Relaxed structures: V3Al

The amount of Ge in V3Al was varied, by putting it in place of one Al atom in cells of 32 and 16 atoms. In each cell the atoms and the lattice relaxed.

V3Al (Pm-3n), relaxed in r2SCAN+rVV10 (our DFT code):
{"group": "Pm-3n", "cell": {"a": 4.773}, "sites": [["Al", "2a", 0, 0, 0], ["V", "6c", 0, 0.5, 0.25]]}

V3Al (Pm-3n), relaxed in MS-PBEl (VASP):
{"group": "Pm-3n", "cell": {"a": 4.798}, "sites": [["Al", "2a", 0, 0, 0], ["V", "6c", 0, 0.5, 0.25]]}

Ge substituting for Al in V3Al (Pm-3n), 12.5% Ge, relaxed in r2SCAN (our DFT code):
{"group": "Im-3", "cell": {"a": 9.552}, "sites": [["Al", "6b", 0, 0, 0.5], ["Al", "8c", 0.25, 0.25, 0.25], ["Ge", "2a", 0, 0, 0], ["V", "24g", 0, 0.247, 0.1257], ["V", "24g", 0, 0.2504, 0.376]]}

Ge substituting for Al in V3Al (Pm-3n), 12.5% Ge, relaxed in PBEsol (our DFT code):
{"group": "Im-3", "cell": {"a": 9.491}, "sites": [["Al", "6b", 0, 0, 0.5], ["Al", "8c", 0.25, 0.25, 0.25], ["Ge", "2a", 0, 0, 0], ["V", "24g", 0, 0.2468, 0.1255], ["V", "24g", 0, 0.2504, 0.3764]]}

Ge substituting for Al in V3Al (Pm-3n), 12.5% Ge, relaxed in r2SCAN+rVV10 (our DFT code):
{"group": "Im-3", "cell": {"a": 9.531}, "sites": [["Al", "6b", 0, 0, 0.5], ["Al", "8c", 0.25, 0.25, 0.25], ["Ge", "2a", 0, 0, 0], ["V", "24g", 0, 0.2471, 0.1255], ["V", "24g", 0, 0.2504, 0.3759]]}

Ge substituting for Al in V3Al (Pm-3n), 12.5% Ge, relaxed in MS-PBEl (VASP):
{"group": "Im-3", "cell": {"a": 9.583}, "sites": [["Al", "6b", 0, 0, 0.5], ["Al", "8c", 0.25, 0.25, 0.25], ["Ge", "2a", 0, 0, 0], ["V", "24g", 0, 0.246, 0.1261], ["V", "24g", 0, 0.2499, 0.3778]]}

Ge substituting for Al in V3Al (Pm-3n), 12.5% Ge, relaxed in HISS (our DFT code):
{"group": "Im-3", "cell": {"a": 9.485}, "sites": [["Al", "6b", 0, 0, 0.5], ["Al", "8c", 0.25, 0.25, 0.25], ["Ge", "2a", 0, 0, 0], ["V", "24g", 0, 0.2434, 0.1253], ["V", "24g", 0, 0.2461, 0.3761]]}

Ge substituting for Al in V3Al (Pm-3n), 12.5% Ge, relaxed in HSE06 (our DFT code):
{"group": "Im-3", "cell": {"a": 9.505}, "sites": [["Al", "6b", 0, 0, 0.5], ["Al", "8c", 0.25, 0.25, 0.25], ["Ge", "2a", 0, 0, 0], ["V", "24g", 0, 0.2424, 0.129], ["V", "24g", 0, 0.2495, 0.3802]]}

Ge substituting for Al in V3Al (Pm-3n), 25% Ge, spin-polarized, relaxed in r2SCAN (our DFT code):
{"group": "Fm-3", "cell": {"a": 9.544}, "sites": [["Al", "4b", 0, 0, 0.5], ["Al", "8c", 0.25, 0.25, 0.25], ["Ge", "4a", 0, 0, 0], ["V", "48h", 0, 0.1254, 0.249]]}

Ge substituting for Al in V3Al (Pm-3n), 25% Ge, spin-polarized, relaxed in PBEsol (our DFT code):
{"group": "Fm-3", "cell": {"a": 9.482}, "sites": [["Al", "4b", 0, 0, 0.5], ["Al", "8c", 0.25, 0.25, 0.25], ["Ge", "4a", 0, 0, 0], ["V", "48h", 0, 0.1243, 0.2479]]}

Ge substituting for Al in V3Al (Pm-3n), 25% Ge, spin-polarized, relaxed in r2SCAN+rVV10 (our DFT code):
{"group": "Fm-3", "cell": {"a": 9.523}, "sites": [["Al", "4b", 0, 0, 0.5], ["Al", "8c", 0.25, 0.25, 0.25], ["Ge", "4a", 0, 0, 0], ["V", "48h", 0, 0.1255, 0.2487]]}

Ge substituting for Al in V3Al (Pm-3n), 25% Ge, spin-polarized, relaxed in MS-PBEl (VASP):
{"group": "Fm-3", "cell": {"a": 9.563}, "sites": [["Al", "4b", 0, 0, 0.5], ["Al", "8c", 0.25, 0.25, 0.25], ["Ge", "4a", 0, 0, 0], ["V", "48h", 0, 0.125, 0.2485]]}

Ge substituting for Al in V3Al (Pm-3n), 25% Ge, spin-polarized, relaxed in HISS (our DFT code) (doubtful):
{"group": "Fm-3", "cell": {"a": 9.527}, "sites": [["Al", "4b", 0, 0, 0.5], ["Al", "8c", 0.25, 0.25, 0.25], ["Ge", "4a", 0, 0, 0], ["V", "48h", 0, 0.1259, 0.2487]]}

Ge substituting for Al in V3Al (Pm-3n), 25% Ge, spin-polarized, relaxed in HSE06 (our DFT code):
{"group": "Fm-3", "cell": {"a": 9.494}, "sites": [["Al", "4b", 0, 0, 0.5], ["Al", "8c", 0.25, 0.25, 0.25], ["Ge", "4a", 0, 0, 0], ["V", "48h", 0, 0.1266, 0.2488]]}
